Relaxed structures from a DFT study of Ta on In's site in In2O3 (Ia-3)

They can include metastable forms and reference structures, such as a clean host or a free molecule. Learned potentials proposed many of the starting structures, and made any amorphous part.

A periodic cell (In31O48Ta, charge +2), relaxed in r2SCAN:
80
Lattice="0 0 -10.1568 0 10.1568 0 10.1568 0 0" pbc="T T T"
In 2.557 2.905 -10.125
O 8.81 8.894 -9.349
O 3.685 1.355 -9.197
O 6.514 3.749 -9.185
O 1.41 6.486 -9.184
O 9.349 1.346 -8.898
O 0.961 3.686 -8.804
O 8.804 6.098 -8.755
O 6.04 6.526 -8.829
O 4.056 8.752 -8.809
O 1.26 9.349 -8.812
O 6.485 0.975 -8.749
O 3.739 4.127 -8.721
In 5.09 2.562 -7.952
In 10.155 7.59 -7.948
In 2.904 0.034 -7.601
In 2.206 5.091 -7.597
In 7.271 5.101 -7.616
In 7.942 10.155 -7.593
In 0.033 2.559 -7.254
In 5.053 7.612 -7.276
O 1.354 0.963 -6.474
O 8.825 4.115 -6.528
O 3.732 6.056 -6.494
O 9.18 8.745 -6.487
O 6.405 9.182 -6.518
O 4.126 1.438 -6.42
O 6.055 3.665 -6.426
O 0.973 6.515 -6.41
O 8.752 1.35 -6.102
O 6.49 6.423 -6.059
O 1.437 3.74 -6.031
O 3.63 8.826 -6.044
In 5.077 -0.001 -5.081
In 10.155 -0.001 -5.081
In 2.561 2.207 -5.068
In 7.612 2.883 -5.104
In 5.077 5.078 -5.081
In 10.155 5.079 -5.081
In 2.542 7.272 -5.058
In 7.593 7.949 -5.093
O 6.524 1.329 -4.118
O 3.664 3.733 -4.103
O 8.717 6.418 -4.13
O 1.402 8.805 -4.062
O 9.181 3.641 -3.752
O 0.973 1.41 -3.673
O 6.422 4.1 -3.668
O 4.099 6.491 -3.736
O 6.028 8.719 -3.742
O 8.8 9.194 -3.688
O 3.748 0.974 -3.643
O 1.328 6.041 -3.634
In 5.1 2.543 -2.887
In 10.122 7.599 -2.906
In 7.949 5.066 -2.565
In 7.252 10.122 -2.56
In 2.21 10.154 -2.57
In 2.882 5.055 -2.547
In 10.156 2.566 -2.215
In 5.065 7.594 -2.209
O 6.097 1.403 -1.354
O 1.35 4.057 -1.407
O 6.417 6.029 -1.44
O 9.194 6.472 -1.357
O 3.672 9.182 -1.414
O 8.894 0.808 -1.348
O 4.114 3.631 -1.332
O 0.81 8.812 -1.265
O 8.745 3.671 -0.978
O 3.64 6.406 -0.977
O 6.471 8.801 -0.965
O 1.345 1.262 -0.808
Ta -0.001 0.002 -0.001
In 7.588 2.211 -0.004
In -0.001 5.078 -0.003
In 5.077 5.078 -0.003
In 7.598 7.252 -0.036
In 2.565 7.944 -0.004
In 5.077 10.156 -0.003

A periodic cell (In31O48Ta, charge +2), relaxed in r2SCAN:
80
Lattice="0 0 -10.1568 0 10.1568 0 10.1568 0 0" pbc="T T T"
O 6.505 3.733 -9.181
O 1.421 6.478 -9.17
O 8.78 8.813 -9.182
O 3.51 1.219 -9.045
O 9.181 1.417 -8.822
O 0.966 3.679 -8.818
O 6.036 6.507 -8.842
O 4.044 8.791 -8.753
O 6.379 0.97 -8.73
O 3.736 4.052 -8.73
O 8.807 6.042 -8.737
O 1.426 9.295 -8.633
In 5.108 2.562 -7.94
In 10.123 7.586 -7.937
In 7.957 -0.001 -7.62
In 2.203 5.078 -7.62
In 7.276 5.077 -7.62
Ta 2.879 10.155 -7.619
In 10.124 2.569 -7.302
In 5.107 7.593 -7.301
O 1.427 0.864 -6.607
O 4.046 1.363 -6.488
O 8.807 4.113 -6.502
O 3.737 6.103 -6.509
O 6.378 9.185 -6.509
O 6.035 3.648 -6.398
O 0.966 6.476 -6.422
O 9.18 8.739 -6.418
O 3.509 8.936 -6.196
O 8.781 1.341 -6.058
O 1.423 3.678 -6.07
O 6.505 6.422 -6.059
In 5.108 0.016 -5.069
In 7.635 2.888 -5.072
In 5.093 5.101 -5.064
In 10.154 5.064 -5.074
In 2.51 7.258 -5.079
In 7.618 7.947 -5.067
In 10.136 10.141 -5.055
In 2.548 2.221 -5.041
O 6.516 1.347 -4.118
O 3.669 3.751 -4.111
O 8.736 6.415 -4.112
O 1.441 8.815 -4.112
O 0.981 1.412 -3.769
O 4.095 6.533 -3.754
O 3.75 0.963 -3.688
O 9.198 3.646 -3.741
O 6.426 4.114 -3.653
O 1.336 6.038 -3.656
O 6.032 8.735 -3.749
O 8.813 9.173 -3.642
In 5.097 2.553 -2.883
In 0.003 7.608 -2.877
In 2.212 -0.001 -2.542
In 7.277 -0.001 -2.541
In 2.877 5.078 -2.542
In 7.971 5.078 -2.541
In 0.003 2.547 -2.207
In 5.096 7.603 -2.199
O 8.814 0.981 -1.441
O 1.336 4.117 -1.427
O 6.426 6.041 -1.431
O 3.749 9.193 -1.396
O 6.032 1.42 -1.334
O 4.095 3.623 -1.329
O 9.198 6.51 -1.342
O 0.981 8.743 -1.314
O 1.442 1.34 -0.971
O 8.737 3.741 -0.971
O 3.669 6.404 -0.973
O 6.515 8.809 -0.964
In 10.136 0.013 -0.028
In 7.618 2.209 -0.016
In 2.511 2.898 -0.004
In 5.093 5.054 -0.019
In 10.153 5.092 -0.01
In 7.634 7.267 -0.011
In 2.548 7.934 -0.042
In 5.107 10.14 -0.014

A periodic cell (In63O96Ta, charge +2), relaxed in r2SCAN:
160
Lattice="-10.1568 -10.1568 0 -10.1568 0 -10.1568 0 -10.1568 -10.1568" pbc="T T T"
O -11.53 -11.504 -19.339
O -14.273 -13.82 -18.975
O -16.584 -16.28 -18.891
In -13.045 -15.235 -17.768
In -12.355 -10.156 -17.774
In -10.193 -7.59 -17.456
In -15.244 -12.697 -17.437
O -8.729 -9.291 -16.766
O -16.581 -14.283 -16.665
O -13.889 -11.129 -16.661
O -16.272 -18.951 -16.646
O -14.282 -16.675 -16.557
O -11.117 -11.573 -16.574
O -18.905 -16.641 -16.221
O -13.817 -13.895 -16.207
O -11.53 -8.809 -16.209
In -15.216 -20.294 -15.221
In -12.69 -17.43 -15.229
In -15.233 -15.223 -15.225
In -10.164 -15.243 -15.231
In -17.783 -13.042 -15.237
In -12.704 -12.359 -15.231
In -10.175 -10.17 -15.219
In -7.619 -7.94 -15.202
In -10.163 -5.085 -15.231
O -13.816 -18.968 -14.268
O -16.656 -16.576 -14.268
O -11.583 -13.893 -14.268
O -8.719 -11.491 -14.286
O -13.806 -8.815 -14.268
O -11.129 -16.661 -13.895
O -16.214 -13.811 -13.89
O -14.269 -11.577 -13.891
O -9.186 -8.74 -13.935
O -11.127 -6.51 -13.898
O -13.895 -16.203 -13.81
O -18.98 -14.271 -13.812
O -8.825 -14.264 -13.808
O -11.499 -11.129 -13.807
O -6.422 -9.192 -13.847
In -15.227 -17.765 -13.032
In -10.162 -12.699 -13.035
In -17.441 -15.236 -12.696
In -12.353 -15.235 -12.696
In -13.044 -10.154 -12.699
In -7.96 -10.161 -12.694
In -2.886 -10.159 -12.692
In -12.359 -5.079 -12.695
In -10.161 -17.769 -12.357
In -15.228 -12.705 -12.361
In -10.162 -7.614 -12.359
In -5.084 -12.698 -12.347
O -11.499 -19.339 -11.585
O -8.824 -16.204 -11.584
O -13.894 -14.267 -11.582
O -6.419 -11.125 -11.587
O -11.509 -9.181 -11.588
O -8.823 -6.042 -11.579
O -11.129 -13.809 -11.497
O -19.342 -11.572 -11.456
O -9.19 -11.577 -11.506
O -16.579 -11.122 -11.545
O -14.293 -8.734 -11.482
O -4.113 -8.735 -11.5
O -6.057 -6.505 -11.502
O -11.127 -3.648 -11.493
O -11.583 -16.576 -11.123
O -16.657 -13.896 -11.124
O -6.508 -13.907 -11.128
O -13.817 -11.501 -11.122
O -3.649 -11.498 -11.124
O -8.741 -8.811 -11.145
O -11.587 -6.415 -11.129
In -10.175 -20.299 -10.173
In -7.649 -17.423 -10.161
In -10.163 -15.227 -10.161
In -12.69 -13.04 -10.163
In -17.775 -12.375 -10.191
In -7.624 -12.356 -10.157
In -15.217 -10.176 -10.171
In -10.168 -10.156 -10.16
In -5.083 -10.155 -10.152
In -12.702 -7.953 -10.166
In -2.547 -7.954 -10.161
In -7.627 -7.272 -10.154
In -10.163 -5.072 -10.16
In -5.076 -5.091 -10.167
In -12.699 -2.884 -10.158
O -8.73 -13.902 -9.182
O -11.599 -11.491 -9.182
O -6.509 -8.81 -9.187
O -13.817 -6.426 -9.179
O -3.659 -6.417 -9.185
O -8.748 -3.672 -9.17
O -16.814 -8.945 -9.039
O -9.194 -16.66 -8.818
O -14.282 -13.795 -8.835
O -6.055 -11.581 -8.82
O -11.157 -8.73 -8.818
O -0.961 -8.741 -8.818
O -9.193 -6.48 -8.815
O -11.506 -14.265 -8.732
O -16.273 -11.52 -8.746
O -8.83 -11.128 -8.735
O -13.957 -9.189 -8.727
O -3.732 -9.184 -8.731
O -6.424 -6.03 -8.726
O -11.507 -4.112 -8.73
O -8.728 -0.864 -8.628
In -10.165 -12.698 -7.955
In -5.086 -7.617 -7.955
In -15.212 -7.597 -7.941
In -10.192 -2.564 -7.937
In -7.961 -15.245 -7.618
Ta -17.448 -10.157 -7.617
In -12.37 -10.157 -7.617
In -7.287 -10.156 -7.619
In -7.961 -5.068 -7.616
In -2.888 -5.077 -7.624
In -10.165 -7.616 -7.28
In -5.056 -2.56 -7.294
O -13.958 -11.124 -6.508
O -8.83 -9.186 -6.5
O -11.506 -6.049 -6.503
O -1.351 -6.044 -6.504
O -6.427 -4.034 -6.5
O -9.194 -13.833 -6.419
O -11.157 -11.584 -6.417
O -6.056 -8.733 -6.417
O -4.117 -6.492 -6.417
O -9.195 -3.652 -6.417
O -6.658 -1.212 -6.197
O -11.6 -8.823 -6.052
O -8.731 -6.41 -6.053
O -3.661 -3.73 -6.055
O -6.51 -11.504 -6.05
In -12.701 -12.361 -5.069
In -10.168 -10.157 -5.074
In -5.084 -10.158 -5.084
In -7.624 -7.957 -5.078
In -2.543 -7.273 -5.078
In -5.083 -5.068 -5.075
In -7.649 -2.89 -5.073
O -8.741 -11.501 -4.09
O -6.507 -6.407 -4.109
O -1.429 -3.741 -4.105
O -6.065 -3.624 -3.756
O -4.135 -1.421 -3.752
O -9.19 -8.734 -3.729
O -3.746 -6.045 -3.653
O -11.508 -11.131 -3.646
O -6.42 -9.188 -3.649
In -10.162 -12.698 -2.875
In -5.084 -7.615 -2.888
In -7.959 -10.152 -2.541
In -7.282 -5.079 -2.54
O -3.746 -4.111 -1.424
O -6.065 -6.533 -1.323
O -8.719 -8.821 -0.95
In -5.083 -5.088 -0.003

A periodic cell (In31O48Ta, charge +2), relaxed in HSE06:
80
Lattice="0 0 -10.1568 0 10.1568 0 10.1568 0 0" pbc="T T T"
O 6.5 3.734 -9.179
O 1.418 6.479 -9.168
O 8.786 8.813 -9.18
O 3.511 1.211 -9.035
O 9.174 1.419 -8.821
O 0.967 3.686 -8.818
O 6.039 6.505 -8.837
O 6.38 0.972 -8.732
O 3.733 4.048 -8.733
O 8.808 6.049 -8.737
O 4.047 8.8 -8.745
O 1.438 9.297 -8.629
In 5.106 2.563 -7.941
In 10.131 7.592 -7.937
Ta 2.867 0 -7.621
In 7.962 -0.001 -7.62
In 2.204 5.078 -7.62
In 7.277 5.077 -7.62
In 10.132 2.562 -7.303
In 5.107 7.591 -7.299
O 1.439 0.86 -6.61
O 4.048 1.354 -6.495
O 8.808 4.105 -6.503
O 3.734 6.108 -6.508
O 6.379 9.183 -6.507
O 6.039 3.649 -6.403
O 0.967 6.47 -6.422
O 9.173 8.736 -6.418
O 3.508 8.945 -6.207
O 8.786 1.342 -6.059
O 1.418 3.677 -6.071
O 6.501 6.421 -6.061
In 5.11 0.018 -5.068
In 7.633 2.885 -5.073
In 5.088 5.095 -5.066
In 10.152 5.063 -5.072
In 2.51 7.262 -5.082
In 7.617 7.944 -5.067
In 10.145 10.138 -5.065
In 2.545 2.215 -5.049
O 6.513 1.347 -4.113
O 3.666 3.745 -4.108
O 8.738 6.415 -4.108
O 1.438 8.811 -4.106
O 0.983 1.408 -3.77
O 4.092 6.529 -3.757
O 3.747 0.965 -3.693
O 9.193 3.648 -3.74
O 6.423 4.109 -3.656
O 1.339 6.042 -3.66
O 6.037 8.74 -3.748
O 8.816 9.174 -3.651
In 5.093 2.552 -2.88
In 0.002 7.609 -2.875
In 2.212 -0.001 -2.541
In 7.283 -0.001 -2.541
In 2.879 5.078 -2.542
In 7.965 5.078 -2.542
In 0.003 2.546 -2.207
In 5.093 7.604 -2.204
O 8.817 0.981 -1.432
O 1.339 4.114 -1.423
O 6.424 6.046 -1.427
O 3.747 9.19 -1.391
O 6.037 1.415 -1.335
O 4.092 3.627 -1.327
O 9.193 6.507 -1.342
O 0.983 8.747 -1.313
O 1.439 1.345 -0.977
O 8.738 3.741 -0.976
O 3.666 6.41 -0.976
O 6.512 8.809 -0.969
In 10.146 0.018 -0.018
In 7.618 2.21 -0.016
In 2.51 2.893 -0.001
In 5.088 5.06 -0.017
In 10.152 5.092 -0.011
In 7.633 7.27 -0.01
In 2.545 7.941 -0.035
In 5.109 10.138 -0.015

A periodic cell (In31O48Ta, charge +1, net moment 1 μB), relaxed in HSE06:
80
Lattice="0 0 -10.1568 0 10.1568 0 10.1568 0 0" pbc="T T T"
O 6.503 3.734 -9.18
O 1.418 6.482 -9.167
O 8.789 8.812 -9.18
O 3.509 1.215 -9.039
O 9.178 1.415 -8.821
O 0.967 3.683 -8.818
O 6.038 6.507 -8.839
O 6.38 0.973 -8.733
O 3.734 4.049 -8.733
O 8.806 6.044 -8.74
O 4.044 8.796 -8.75
O 1.436 9.299 -8.628
In 5.109 2.564 -7.941
In 10.124 7.584 -7.935
Ta 2.883 0 -7.62
In 7.958 -0.001 -7.62
In 2.203 5.078 -7.62
In 7.276 5.077 -7.62
In 10.125 2.57 -7.305
In 5.109 7.592 -7.3
O 1.436 0.861 -6.612
O 4.044 1.36 -6.491
O 8.806 4.109 -6.501
O 3.734 6.108 -6.507
O 6.378 9.183 -6.506
O 6.038 3.648 -6.401
O 0.967 6.471 -6.422
O 9.177 8.739 -6.419
O 3.505 8.94 -6.204
O 8.79 1.342 -6.059
O 1.419 3.675 -6.071
O 6.503 6.42 -6.061
In 5.11 0.015 -5.066
In 7.635 2.886 -5.073
In 5.091 5.099 -5.065
In 10.152 5.064 -5.073
In 2.508 7.256 -5.078
In 7.617 7.945 -5.068
In 10.138 10.137 -5.055
In 2.548 2.221 -5.04
O 6.513 1.348 -4.115
O 3.67 3.749 -4.108
O 8.738 6.415 -4.109
O 1.438 8.812 -4.108
O 0.983 1.409 -3.77
O 4.092 6.529 -3.754
O 3.748 0.965 -3.692
O 9.194 3.65 -3.74
O 6.426 4.11 -3.657
O 1.335 6.04 -3.657
O 6.036 8.736 -3.747
O 8.813 9.171 -3.645
In 5.095 2.553 -2.882
In 0.002 7.608 -2.874
In 7.279 -0.001 -2.541
In 2.876 5.078 -2.542
In 7.967 5.078 -2.542
In 2.212 10.156 -2.542
In 0.002 2.547 -2.208
In 5.095 7.603 -2.201
O 8.813 0.985 -1.437
O 1.335 4.116 -1.425
O 6.426 6.044 -1.427
O 3.749 9.19 -1.393
O 6.036 1.418 -1.336
O 4.092 3.626 -1.33
O 9.194 6.507 -1.342
O 0.983 8.746 -1.312
O 1.44 1.344 -0.975
O 8.738 3.74 -0.975
O 3.671 6.406 -0.975
O 6.513 8.807 -0.967
In 10.138 0.018 -0.028
In 7.618 2.21 -0.015
In 2.508 2.9 -0.006
In 5.091 5.057 -0.018
In 10.152 5.092 -0.01
In 7.635 7.269 -0.01
In 2.548 7.934 -0.043
In 5.11 10.141 -0.017

A periodic cell (In31O48Ta, charge +2), relaxed in DD-RSH-CAM:
80
Lattice="0 0 -10.1568 0 10.1568 0 10.1568 0 0" pbc="T T T"
O 6.494 3.732 -9.178
O 1.412 6.484 -9.168
O 8.795 8.81 -9.179
O 3.518 1.212 -9.029
O 9.171 1.415 -8.817
O 0.967 3.693 -8.814
O 6.041 6.5 -8.831
O 6.383 0.973 -8.739
O 3.728 4.046 -8.738
O 8.803 6.053 -8.743
O 4.047 8.809 -8.741
O 1.451 9.301 -8.631
In 5.107 2.565 -7.945
In 10.131 7.591 -7.938
Ta 2.876 0 -7.621
In 7.966 -0.001 -7.62
In 2.199 5.078 -7.62
In 7.277 5.077 -7.62
In 10.133 2.563 -7.302
In 5.108 7.59 -7.296
O 1.452 0.856 -6.608
O 4.048 1.345 -6.5
O 8.804 4.102 -6.498
O 3.729 6.11 -6.502
O 6.383 9.181 -6.501
O 6.04 3.654 -6.409
O 0.967 6.462 -6.425
O 9.17 8.74 -6.422
O 3.515 8.944 -6.213
O 8.796 1.346 -6.06
O 1.412 3.672 -6.071
O 6.494 6.423 -6.061
In 5.113 0.018 -5.064
In 7.633 2.887 -5.073
In 5.087 5.093 -5.067
In 10.149 5.063 -5.072
In 2.506 7.258 -5.082
In 7.618 7.944 -5.067
In 10.147 10.134 -5.066
In 2.543 2.213 -5.048
O 6.507 1.352 -4.11
O 3.67 3.739 -4.106
O 8.742 6.418 -4.105
O 1.431 8.804 -4.102
O 0.984 1.401 -3.768
O 4.09 6.521 -3.754
O 3.743 0.968 -3.7
O 9.189 3.655 -3.736
O 6.426 4.106 -3.662
O 1.341 6.043 -3.666
O 6.04 8.746 -3.743
O 8.813 9.172 -3.658
In 5.093 2.553 -2.88
In 0 7.608 -2.876
In 2.209 0 -2.542
In 7.284 -0.001 -2.541
In 2.878 5.078 -2.542
In 7.964 5.078 -2.542
In 0.001 2.547 -2.207
In 5.093 7.603 -2.204
O 8.813 0.983 -1.424
O 1.341 4.113 -1.417
O 6.427 6.049 -1.421
O 3.743 9.188 -1.385
O 6.041 1.409 -1.34
O 4.089 3.634 -1.33
O 9.189 6.501 -1.346
O 0.984 8.754 -1.315
O 1.433 1.351 -0.981
O 8.742 3.737 -0.978
O 3.67 6.416 -0.978
O 6.506 8.803 -0.973
In 10.148 0.021 -0.016
In 7.618 2.211 -0.016
In 2.506 2.897 -0.001
In 5.087 5.063 -0.017
In 10.149 5.092 -0.011
In 7.633 7.269 -0.01
In 2.543 7.943 -0.036
In 5.112 10.138 -0.019

A periodic cell (In31O48Ta, charge +1, net moment 1 μB), relaxed in DD-RSH-CAM:
80
Lattice="0 0 -10.1568 0 10.1568 0 10.1568 0 0" pbc="T T T"
O 6.494 3.733 -9.18
O 1.411 6.487 -9.167
O 8.801 8.81 -9.179
O 3.517 1.213 -9.032
O 9.171 1.416 -8.818
O 0.965 3.695 -8.816
O 6.041 6.502 -8.832
O 6.384 0.976 -8.74
O 3.729 4.045 -8.738
O 8.802 6.05 -8.744
O 4.051 8.807 -8.743
O 1.452 9.303 -8.631
In 5.108 2.565 -7.945
In 10.127 7.587 -7.935
Ta 2.882 0 -7.621
In 7.964 -0.001 -7.62
In 2.201 5.078 -7.62
In 7.276 5.077 -7.62
In 10.128 2.567 -7.304
In 5.109 7.591 -7.296
O 1.451 0.856 -6.608
O 4.05 1.35 -6.497
O 8.802 4.103 -6.497
O 3.729 6.112 -6.501
O 6.383 9.18 -6.499
O 6.04 3.653 -6.409
O 0.965 6.458 -6.424
O 9.17 8.738 -6.421
O 3.513 8.942 -6.212
O 8.801 1.345 -6.06
O 1.411 3.67 -6.071
O 6.495 6.422 -6.062
In 5.114 0.019 -5.064
In 7.633 2.885 -5.073
In 5.088 5.093 -5.066
In 10.148 5.061 -5.071
In 2.504 7.255 -5.08
In 7.616 7.943 -5.066
In 10.145 10.132 -5.063
In 2.544 2.213 -5.046
O 6.508 1.351 -4.11
O 3.671 3.74 -4.106
O 8.742 6.418 -4.104
O 1.431 8.803 -4.102
O 0.986 1.401 -3.769
O 4.089 6.52 -3.752
O 3.744 0.967 -3.7
O 9.188 3.655 -3.737
O 6.427 4.106 -3.663
O 1.339 6.042 -3.664
O 6.04 8.745 -3.742
O 8.813 9.17 -3.655
In 5.093 2.553 -2.88
In 0 7.608 -2.873
In 2.212 -0.001 -2.541
In 7.285 -0.001 -2.541
In 2.877 5.078 -2.542
In 7.963 5.078 -2.542
In 0 2.548 -2.21
In 5.093 7.602 -2.203
O 8.813 0.986 -1.427
O 1.339 4.115 -1.418
O 6.427 6.048 -1.421
O 3.745 9.188 -1.386
O 6.04 1.408 -1.341
O 4.089 3.635 -1.331
O 9.188 6.501 -1.346
O 0.986 8.755 -1.313
O 1.432 1.353 -0.982
O 8.742 3.738 -0.98
O 3.672 6.415 -0.977
O 6.508 8.804 -0.971
In 10.146 0.024 -0.02
In 7.617 2.212 -0.017
In 2.504 2.9 -0.003
In 5.088 5.062 -0.017
In 10.148 5.094 -0.012
In 7.634 7.27 -0.01
In 2.545 7.942 -0.037
In 5.114 10.137 -0.019
